Computed properties of CuInPCl (P-6m2)

This crystal was modelled from LiAlPCl (P3m1; itself made from ZnS by substitution) by replacing Al by In, then replacing Li by Cu.

We optimised the atoms and lattice with plane-wave PBE in VASP, keeping the symmetry. For comparison we relaxed it with the machine-learned potential SevenNet-0.

Computing times, on virtual CPUs of a shared server
Method | k-points | One run
PBE (VASP) | 8×8×7 | 61 s on 1 CPU
SevenNet-0 | n/a | under 1 s on 1 CPU
One run is the wall time to compute the 4-atom cell from scratch, at fixed geometry with those k-points, plus any analysis of its bands, orbitals and charges, which differs between methods.

The cell's proportions changed by 23% as it relaxed. A machine-learned potential finds that this structure, once disturbed, distorts and gains at least 328 meV per atom. The density of states is a broadened average over interpolated bands, and can be 20% or more from the value at the Fermi level itself. The formation energy's elemental references include orthorhombic P. The Fermi velocity is from interpolated bands, which at times puts it 10 to 20% too low.

The crystal is hexagonal (P-6m2). Its primitive cell in POSCAR format:
CuInPCl
1.0
4.5198 0 0
-2.2599 3.9142 0
0 0 5.4368
Cu In P Cl
1 1 1 1
Direct
0.3333 0.6667 0.9375
0.6667 0.3333 0.4375
0.6667 0.3333 0.9375
0.3333 0.6667 0.4375

Property | Method and value
Formation energy (eV/atom) | PBE gives 0.075, SevenNet-0 gives 0.046
Volume per atom (Å³) | PBE gives 24.05, SevenNet-0 gives 23.84
Density of states at E_F (states/eV per atom) | PBE gives 0.57
Mean Fermi velocity (10⁵ m/s) | PBE gives 4.4

It has no band gap in PBE, and the states at the Fermi level are mainly Cu d and P p.

At 0 K, SevenNet-0 finds it unstable, with imaginary vibration at the zone centre (down to 31i cm⁻¹). In PBE it is unstable against its elements.